Monoclinic CaLaCu2Si2Ge2 from first principles

CaLaCu2Si2Ge2 was derived from CaLaNi2Si4 (Amm2) by replacing Ni by Cu, then making a 2 + 2 superlattice of Si and Ge (100) planes (on the ordered crystal's own axes).

We optimised the atoms and lattice with plane-wave r2SCAN in our DFT code, keeping the symmetry. For comparison we relaxed it with the hybrid HSE06 (our DFT code) and PBEsol (our DFT code).

Computing times, on virtual CPUs of a shared AMD EPYC server
Method | k-points | One run
r2SCAN (our DFT code) | 7×4×7 | 2.8 min on 2 CPUs
r2SCAN (VASP) | 7×4×7 | not given
PBEsol (our DFT code) | 7×4×7 | 4 min on 1 CPU
HSE06 (our DFT code) | 7×4×7 | 3.1 min on 16 CPUs
HISS (our DFT code) | 7×4×7 | 3.2 min on 16 CPUs
One run is the wall time to compute the 16-atom cell from scratch, at fixed geometry with those k-points, plus any analysis of its bands, orbitals and charges, which differs between methods.

HSE06 tends to make a metal's bands too wide and its moments too large, so a GGA is often nearer to measurement. The density of states is a broadened average over interpolated bands, and can be 20% or more from the value at the Fermi level itself. The k-mesh alone can make changes of about 3% in the density of states, so its trend here is hardly resolved.

The crystal is monoclinic (Cm). Its primitive cell in POSCAR format:
CaLaCu2Si2Ge2
1.0
-1.0099 4.1485 0
0.0036 0.0009 8.1676
7.9238 4.1261 0.0039
Ge Si Ca Cu La
4 4 2 4 2
Direct
0.6416 0.9973 0.7168
0.3555 0.9967 0.2891
0.4335 0.2549 0.133
0.1422 0.2527 0.7156
0.6451 0.507 0.7099
0.3553 0.5034 0.2895
0.4324 0.7456 0.1352
0.1399 0.7427 0.7201
0.9991 0.999 0.0019
0.9975 0.5012 0.005
0.2158 0.9903 0.5683
0.2198 0.5051 0.5603
0.5708 0.2609 0.8584
0.5666 0.7436 0.8668
0.7876 0.2505 0.4248
0.7894 0.749 0.4211

At 0 K, the machine-learned potential PET-OMat-S finds no imaginary vibration in a supercell of 32 atoms.

Property | r2SCAN | HSE06 | PBEsol
Formation energy (eV/atom) | −0.539 | −0.519 | −0.557
Volume per atom (Å³) | 18.91 | 19.03 | 18.41
Density of states within 0.4 eV of E_F (states/eV per atom) | 0.30 | 0.24 | 0.32

It has no band gap in r2SCAN. It has none in HSE06 or HISS either.